Relaxed structures: GeSiN2O

One point defect at a time was put into GeSiN2O: O vacancy (next to 2 Ge); Si vacancy. The perfect cell has 30 atoms. Its lattice was held, and the atoms relaxed.

A neutral O vacancy (next to 2 Ge) in GeSiN2O (Cm), 30-atom cell, relaxed in PBE (GPAW):
29
Lattice="2.8669 4.6002 -5.0606 2.8669 -4.6002 -5.0606 -5.6648 0 -5.0216" pbc="T T T"
N -0.718 -1.788 -12.072
N -0.718 1.788 -12.072
Ge -1.899 -2.954 -11.243
Ge 0.891 -1.339 -11.203
Ge 0.891 1.339 -11.203
Ge -1.899 2.954 -11.243
N -2.156 -2.515 -9.451
N -2.156 2.515 -9.451
N 0.684 -2.02 -9.445
N 0.684 2.02 -9.445
O 4.636 0 -9.183
O -1.099 0 -8.872
Si -0.857 -1.635 -8.677
Si -0.857 1.635 -8.677
N 2.114 -2.755 -7.043
N -0.751 -2.115 -7.011
N -0.751 2.115 -7.011
N 2.114 2.755 -7.043
O 1.355 0 -6.563
O -4.106 0 -6.46
Ge 0.858 -1.685 -6.2
Ge 0.858 1.685 -6.2
N 0.665 -2.081 -4.395
N 0.665 2.081 -4.395
O -1.127 0 -4.069
Si 1.983 -3.008 -3.705
Si -0.881 -1.608 -3.7
Si -0.881 1.608 -3.7
Si 1.983 3.008 -3.705

A neutral Si vacancy in GeSiN2O (Cm), 30-atom cell, spin-polarized, relaxed in PBE (GPAW):
29
Lattice="2.8669 4.6002 -5.0606 2.8669 -4.6002 -5.0606 -5.6648 0 -5.0216" pbc="T T T"
N -0.764 -1.819 -12.046
N -0.727 1.87 -12.034
O 1.58 -0.006 -11.571
Ge 0.904 -1.638 -11.262
Ge -1.947 -2.967 -11.233
Ge 0.915 1.625 -11.22
Ge -1.944 2.966 -11.183
N -2.153 -2.58 -9.413
N 0.699 -2.067 -9.442
O -1.278 -0.14 -9.362
N 0.853 1.967 -9.409
N -2.142 2.782 -9.359
O 4.534 0.036 -9.098
Si -0.844 -1.593 -8.748
N 2.079 -2.763 -7.031
N -0.749 -1.838 -7.035
N 2.091 2.769 -7.03
N -0.859 1.631 -6.897
O -4.142 0.001 -6.434
O 1.597 0.01 -6.434
Ge 0.883 -1.609 -6.212
Ge 0.865 1.635 -6.224
N 0.702 -2.032 -4.389
N 0.683 2.057 -4.388
O -1.11 0.01 -4.072
Si 1.967 -2.986 -3.655
Si -0.828 -1.561 -3.672
Si -0.864 1.605 -3.686
Si 1.921 3.039 -3.665
